Relaxed structures: BaCu3O4

The amount of Bi in BaCu3O4 was varied, by putting it in place of one Cu atom (site 1 of 2) in cells of 32 and 16 atoms. In each cell the atoms and the lattice relaxed.

Bi substituting for Cu (site 1 of 2) in BaCu3O4 (Cmmm), 8.33% Bi, spin-polarized, relaxed in PBEsol:
{"group": "Fmm2", "cell": {"a": 11.115, "b": 21.989, "c": 7.881}, "sites": [["Ba", "8c", 0, 0.2494, 0.7402], ["Ba", "8d", 0.2149, 0, 0.2588], ["Bi", "4a", 0, 0, 0.6249], ["Cu", "4a", 0, 0, 0.9804], ["Cu", "8b", 0.25, 0.25, 0.4887], ["Cu", "8c", 0, 0.1264, 0.9929], ["Cu", "8c", 0, 0.1296, 0.4883], ["Cu", "16e", 0.2476, 0.125, 0.0001], ["O", "16e", 0.1231, 0.0645, 0.9949], ["O", "16e", 0.1234, 0.0665, 0.5047], ["O", "16e", 0.1264, 0.1858, 0.992], ["O", "16e", 0.1302, 0.1868, 0.4899]]}

Bi substituting for Cu (site 1 of 2) in BaCu3O4 (Cmmm), 8.33% Bi, spin-polarized, relaxed in r2SCAN (doubtful):
{"group": "Fmm2", "cell": {"a": 11.162, "b": 22.089, "c": 7.946}, "sites": [["Ba", "8c", 0, 0.2495, 0.74], ["Ba", "8d", 0.2165, 0, 0.2596], ["Bi", "4a", 0, 0, 0.6235], ["Cu", "4a", 0, 0, 0.9871], ["Cu", "8b", 0.25, 0.25, 0.4886], ["Cu", "8c", 0, 0.1266, 0.9926], ["Cu", "8c", 0, 0.1291, 0.4894], ["Cu", "16e", 0.248, 0.125, 0.9994], ["O", "16e", 0.1218, 0.0654, 0.5056], ["O", "16e", 0.1219, 0.0641, 0.9949], ["O", "16e", 0.1277, 0.1864, 0.9914], ["O", "16e", 0.1295, 0.1867, 0.4884]]}

Bi substituting for Cu (site 1 of 2) in BaCu3O4 (Cmmm), 16.7% Bi, spin-polarized, relaxed in PBEsol:
16
Lattice="2.774 -5.507 0 5.6462 0.0497 3.9383 -5.6462 -0.0497 3.9383" pbc="T T T"
O 1.324 -4.136 1.877
O 4.266 -4.044 1.866
Cu 2.747 -2.822 1.872
O -1.466 -1.437 1.915
Cu -0.062 -2.767 1.974
O 1.366 -1.453 2.027
Bi 5.586 -5.479 2.883
Ba 2.382 -5.474 3.963
Ba -5.277 -0.076 3.963
Cu 5.586 -5.479 5.72
Cu 0.005 -2.679 5.81
O -1.515 -1.456 5.804
O 1.427 -1.364 5.815
O 4.217 -4.063 5.853
Cu 2.813 -2.734 5.912
O 1.385 -4.048 5.965

Bi substituting for Cu (site 1 of 2) in BaCu3O4 (Cmmm), 16.7% Bi, spin-polarized, relaxed in r2SCAN:
16
Lattice="2.7574 -5.5176 0 5.6636 0.0756 3.9935 -5.6636 -0.0756 3.9935" pbc="T T T"
O 1.304 -4.158 1.905
O 4.289 -4.05 1.859
Cu 2.731 -2.828 1.884
Cu -0.073 -2.777 2.01
O -1.493 -1.449 1.95
O 1.351 -1.438 2.083
Bi 5.578 -5.477 2.881
Ba 2.378 -5.481 4.024
Ba -5.307 -0.105 4.024
Cu 5.578 -5.477 5.832
O 4.228 -4.062 5.944
Cu 0.003 -2.683 5.878
O -1.554 -1.461 5.852
O 1.431 -1.354 5.899
Cu 2.808 -2.734 6.003
O 1.383 -4.073 6.076
